Relaxed structures: MoSeTe

In MoSeTe, one Se atom in 8 (site 1 of 4) was replaced by Cl or Br. All runs used one cell of 24 atoms, in which the atoms and the lattice relaxed.

MoSeTe (Pm), relaxed in r2SCAN+D3(BJ) (VASP):
{"group": "Pm", "cell": {"a": 6.138, "b": 3.381, "c": 13.495, "beta": 93.34}, "sites": [["Mo", "1a", 0.3969, 0, 0.5108], ["Mo", "1a", 0.9708, 0, 0.9726], ["Mo", "1b", 0.0204, 0.5, 0.4987], ["Mo", "1b", 0.6073, 0.5, 0.987], ["Se", "1a", 0.3537, 0, 0.8879], ["Se", "1a", 0.7272, 0, 0.1159], ["Se", "1a", 0.7968, 0, 0.5985], ["Se", "1b", 0.8531, 0.5, 0.8426], ["Te", "1a", 0.1096, 0, 0.3521], ["Te", "1b", 0.2341, 0.5, 0.0979], ["Te", "1b", 0.3093, 0.5, 0.6584], ["Te", "1b", 0.6209, 0.5, 0.3872]]}

MoSeTe (Pm), relaxed in rev-vdW-DF2 (VASP):
{"group": "Pm", "cell": {"a": 6.158, "b": 3.379, "c": 13.445, "beta": 93.34}, "sites": [["Mo", "1a", 0.3989, 0, 0.5114], ["Mo", "1a", 0.9693, 0, 0.9719], ["Mo", "1b", 0.0226, 0.5, 0.499], ["Mo", "1b", 0.6056, 0.5, 0.9866], ["Se", "1a", 0.3509, 0, 0.8869], ["Se", "1a", 0.7267, 0, 0.1175], ["Se", "1a", 0.7978, 0, 0.5998], ["Se", "1b", 0.8498, 0.5, 0.84], ["Te", "1a", 0.1125, 0, 0.3504], ["Te", "1b", 0.2326, 0.5, 0.0982], ["Te", "1b", 0.3101, 0.5, 0.6609], ["Te", "1b", 0.6231, 0.5, 0.3867]]}

Cl substituting for Se (site 1 of 4) in MoSeTe (Pm), 1 in 8, relaxed in r2SCAN+D3(BJ) (VASP):
24
Lattice="0 -6.7575 0 6.1066 -3.3788 -0.1935 -0.4456 3.3788 13.6367" pbc="T T T"
Mo 2.389 -5.071 0.077
Mo 2.389 -1.687 0.077
Mo 0.16 -6.758 0.34
Mo 0.165 -3.379 0.351
Se 3.9 -6.758 1.38
Se 3.901 -3.379 1.388
Se 0.83 -5.073 2.079
Se 0.83 -1.685 2.079
Te 4.062 -5.097 4.559
Te 4.062 -1.66 4.559
Se 1.075 -3.379 5.36
Cl 1.011 0 5.581
Mo 3.517 -3.379 6.532
Mo 3.445 -6.758 6.612
Mo 5.765 -8.278 6.667
Mo 5.765 -5.238 6.667
Te 2.057 -5.015 8.324
Te 2.057 -1.742 8.324
Te 5.23 -3.379 8.566
Te 5.091 -6.758 8.721
Se 1.256 -3.379 11.994
Se 1.261 0 11.999
Te 4.262 -5.063 12.139
Te 4.262 -1.695 12.139

Cl substituting for Se (site 1 of 4) in MoSeTe (Pm), 1 in 8, relaxed in rev-vdW-DF2 (VASP):
24
Lattice="0 -6.7606 0 6.1178 -3.3803 -0.184 -0.4268 3.3803 13.5889" pbc="T T T"
Mo 2.406 -5.077 0.083
Mo 2.406 -1.683 0.083
Mo 0.171 -6.761 0.348
Mo 0.179 -3.38 0.362
Se 3.923 -6.761 1.398
Se 3.923 -3.38 1.404
Se 0.853 -5.076 2.107
Se 0.853 -1.685 2.107
Te 4.073 -5.098 4.515
Te 4.073 -1.662 4.515
Se 1.077 -3.38 5.322
Cl 1.009 0 5.56
Mo 3.521 -3.38 6.506
Mo 5.772 -8.284 6.645
Mo 3.442 -6.761 6.581
Mo 5.772 -5.237 6.645
Te 2.055 -5.019 8.304
Te 2.055 -1.741 8.304
Te 5.227 -3.38 8.565
Te 5.086 -6.761 8.716
Se 1.285 -3.38 11.931
Se 1.294 0 11.941
Te 4.306 -5.064 12.099
Te 4.306 -1.697 12.099

Br substituting for Se (site 1 of 4) in MoSeTe (Pm), 1 in 8, relaxed in r2SCAN+D3(BJ) (VASP):
24
Lattice="0 -6.7786 0 6.1287 -3.3893 -0.1915 -0.4425 3.3893 13.6412" pbc="T T T"
Mo 2.398 -5.085 0.076
Mo 2.398 -1.693 0.076
Mo 0.162 -6.779 0.339
Mo 0.166 -3.389 0.345
Se 3.912 -6.779 1.377
Se 3.914 -3.389 1.385
Se 0.83 -5.085 2.071
Se 0.83 -1.694 2.071
Te 4.083 -5.113 4.578
Te 4.083 -1.666 4.578
Se 1.084 -3.389 5.389
Br 1.024 0 5.453
Mo 3.529 -3.389 6.55
Mo 3.479 -6.779 6.627
Mo 5.778 -8.296 6.69
Mo 5.778 -5.261 6.69
Te 2.062 -5.036 8.326
Te 2.062 -1.742 8.326
Te 5.247 -3.389 8.578
Te 5.114 -6.779 8.754
Se 1.268 -3.389 12.002
Se 1.273 0 12.004
Te 4.282 -5.079 12.15
Te 4.282 -1.7 12.15

Br substituting for Se (site 1 of 4) in MoSeTe (Pm), 1 in 8, relaxed in rev-vdW-DF2 (VASP):
24
Lattice="0 -6.7825 0 6.1403 -3.3913 -0.1849 -0.4303 3.3913 13.5898" pbc="T T T"
Mo 2.417 -5.093 0.082
Mo 2.417 -1.69 0.082
Mo 0.176 -6.783 0.347
Mo 0.182 -3.391 0.356
Se 3.939 -6.783 1.392
Se 3.939 -3.391 1.398
Se 0.855 -5.088 2.099
Se 0.855 -1.694 2.099
Te 4.088 -5.114 4.529
Te 4.088 -1.668 4.529
Se 1.08 -3.391 5.349
Br 1.017 0 5.43
Mo 3.528 -3.391 6.52
Mo 3.473 -6.783 6.594
Mo 5.779 -8.302 6.664
Mo 5.779 -5.263 6.664
Te 2.055 -5.04 8.302
Te 2.055 -1.742 8.302
Te 5.241 -3.391 8.573
Te 5.105 -6.783 8.746
Se 1.292 -3.391 11.934
Se 1.3 0 11.942
Te 4.322 -5.081 12.105
Te 4.322 -1.702 12.105
